Relaxed structures: LaYNb2O8

The amount of H in LaYNb2O8 was varied, by putting it in place of one O atom (site 1 of 4) in cells of 24 and 12 atoms. In each cell the atoms and the lattice relaxed.

H substituting for O (site 1 of 4) in LaYNb2O8 (C2), 6.25% H, spin-polarized, relaxed in PBEsol (VASP):
24
Lattice="-0.2436 -5.5667 -3.8653 -0.2625 5.5878 -3.8945 7.0744 -0.0119 0.0234" pbc="T T T"
O 6.313 2.346 -6.11
O -0.328 -0.259 -6.02
Y 1.313 1.532 -5.851
Nb 4.956 1.13 -5.788
H 3.156 -0.339 -5.61
O 3.461 2.173 -5.46
O 4.644 -2.336 -4.336
O 1.066 3.256 -4.282
O 1.563 -5.211 -3.997
O 5.075 0.367 -4.005
La -0.187 -1.459 -3.922
Nb 3.327 -1.092 -3.875
La 3.266 4.085 -3.915
Nb 6.802 4.47 -3.882
O 1.543 0.4 -3.778
O 4.938 -5.215 -3.651
O 5.461 3.234 -3.476
O 1.959 -2.333 -3.356
O 3.039 2.325 -2.223
O 3.473 -0.287 -2.077
Nb 1.688 1.095 -1.949
Y 5.18 1.456 -1.917
O 6.834 -0.333 -1.726
O 0.261 2.26 -1.658

H substituting for O (site 1 of 4) in LaYNb2O8 (C2), 12.5% H, spin-polarized, relaxed in PBEsol (VASP) (doubtful):
12
Lattice="-3.2691 -0.0112 3.8698 3.7825 -0.0418 3.9015 -3.5495 5.5967 -0.0524" pbc="T T T"
O -0.283 2.381 1.632
O -3.387 5.349 1.74
Nb -1.569 1.081 1.921
O -3.083 2.123 2.263
O -1.504 0.332 3.746
La -3.238 4.064 3.757
Nb 0.258 4.471 3.842
O 1.972 0.339 4.01
O -1.101 3.22 4.367
Y -1.468 1.5 5.789
H -3.113 5.2 5.958
O -1.701 3.202 7.289
